Relaxed structures: WSiC2

In WSiC2, every Si atom was replaced by Ti, V or Sn. Each began in the structure of WSiC2, and the atoms and the lattice relaxed within its symmetry.

WVC2 (P3m1), held on the lattice of WSiC2, relaxed in PBEsol (GPAW):
{"group": "P3m1", "cell": {"a": 3.095, "c": 16.644}, "sites": [["C", "1a", 0, 0, 0.3657], ["C", "1a", 0, 0, 0.8734], ["C", "1b", "1/3", "2/3", 0.052], ["C", "1b", "1/3", "2/3", 0.7194], ["C", "1c", "2/3", "1/3", 0.2108], ["C", "1c", "2/3", "1/3", 0.5451], ["V", "1b", "1/3", "2/3", 0.1683], ["V", "1b", "1/3", "2/3", 0.8387], ["V", "1c", "2/3", "1/3", 0.3288], ["W", "1a", 0, 0, 0.4854], ["W", "1a", 0, 0, 0.9936], ["W", "1c", "2/3", "1/3", 0.6652]]}
